Crystal record: RbScSeS (Pm)

RbScSeS was modelled from CsScS2 (R3m) by replacing Cs by Rb, then making a 1 + 1 superlattice of S and Se (11-20) planes (on the ordered crystal's own axes).

How was it computed?
We optimised the atoms and lattice with plane-wave HSE06 in our DFT code, keeping the symmetry. We then ran OFR2 (VASP) on the result. For comparison we relaxed it with r2SCAN (our DFT code) and the machine-learned potential PET-OMAD-S.

Computing times, on virtual CPUs of a shared AMD EPYC server
Method | k-points | One run
HSE06 (our DFT code) | 7×4×3 | 2.2 min on 2 CPUs
HSE06 (VASP) | 4×3×2 | not given
r2SCAN (our DFT code) | 7×4×3 | 96 s on 1 CPU
OFR2 (VASP) | 7×4×3 | not given
revTPSS (VASP) | 7×4×3 | not given
PBEsol0 (VASP) | 4×2×2 | not given
PET-OMAD-S | n/a | under 1 s on 1 CPU
One run is the wall time to compute the 8-atom cell from scratch, at fixed geometry with those k-points, plus any analysis of its bands, orbitals and charges, which differs between methods. Semilocal runs correct the energies, forces and stresses of HSE06 (VASP) for a coarse k-mesh, and a single run's time leaves them out.

The formation energy's elemental references include the S8 molecule. OFR2 is an orbital-free form of r2SCAN, made for metals, which takes the density's Laplacian in place of the kinetic energy density. OFR2 typically makes a semiconductor's gap 1.0 eV too narrow.

Where are the atoms?
The crystal is monoclinic (Pm). Its primitive cell in extended XYZ format, in Å:
8
Lattice="0 0 -3.9212 1.8873 -6.5234 0 -8.129 -0.0009 0" pbc="T T T"
Se -4.611 -3.705 0
Se -1.078 -5.027 0
S -5.415 -0.383 -1.961
S -2.171 -1.817 -1.961
Sc -3.791 -1.102 0
Sc -2.85 -4.366 -1.961
Rb -8.102 -0.088 0
Rb 0.912 -3.159 -1.961

What does the calculation predict?
Property | Method and value
Band gap (eV) | HSE06 gives 2.53, r2SCAN gives 1.91, OFR2 gives 1.73
Formation energy (eV/atom) | HSE06 gives −1.841, r2SCAN gives −1.921, PET-OMAD-S gives −1.673
Volume per atom (Å³) | HSE06 gives 25.99, r2SCAN gives 26.00, PET-OMAD-S gives 25.10
Bulk modulus (GPa) | PET-OMAD-S gives 45
Harmonic-mean electron mass (m_e) | r2SCAN gives 0.783

In HSE06 the valence edge is mainly Se p and S p. The hybrid PBEsol0 in the program VASP disagrees on the band gap, giving 3.18 eV.

What is known of its stability?
At 0 K, PET-OMAD-S finds no imaginary vibration in a supercell of 32 atoms.